Trigonal Pb4Zn3S7 from first principles

This crystal was modelled from Pb4Zn3Te7 (R3m; itself made from PbTe by substitution) by replacing Te by S.

Method
The geometry is from PBEsol (VASP, 450 eV cutoff) under symmetry constraints. Values from the machine-learned potential PET-OMat-S follow a separate relaxation.

Computing times, on virtual CPUs of a shared Intel Xeon server
Method | k-points | One run
PBEsol (VASP) | 10×10×10 | 3.2 min on 16 CPUs
r2SCAN (VASP) | 10×10×10 | 12 min on 16 CPUs
rMS-RPBEl (VASP) | 10×10×10 | 14 min on 16 CPUs
PET-OMat-S | n/a | under 1 s on 1 CPU
One run is the wall time to compute the 14-atom cell from scratch, at fixed geometry with those k-points, plus any analysis of its bands, orbitals and charges, which differs between methods.

A machine-learned potential finds that this structure, once disturbed, distorts and gains at least 116 meV per atom. The formation energy's elemental references include the S8 molecule.

Structure
The crystal is trigonal, R3m (No. 160, hexagonal axes), with a = 3.867 Å, c = 68.396 Å. Its sites are Zn 3a (0, 0, 0.5061), 3a (0, 0, 0.2132), 3a (0, 0, 0.6392); S 3a (0, 0, 0.9907), 3a (0, 0, 0.7119), 3a (0, 0, 0.4325), 3a (0, 0, 0.1534), 3a (0, 0, 0.8588), 3a (0, 0, 0.5645), 3a (0, 0, 0.2861); Pb 3a (0, 0, 0.3522), 3a (0, 0, 0.0727), 3a (0, 0, 0.7931), 3a (0, 0, 0.9257). Zn has 6 S at 2.55 to 2.66 Å; Pb has 6 S at 2.87 to 2.95 Å.

Properties
Property | Method and value
Formation energy (eV/atom) | PBEsol gives −0.484, PET-OMat-S gives −0.483
Volume per atom (Å³) | PBEsol gives 21.09, PET-OMat-S gives 24.85

It has no band gap in PBEsol.

Stability
At 0 K, PET-OMat-S finds it unstable, with imaginary vibration at the zone centre (down to 41i cm⁻¹).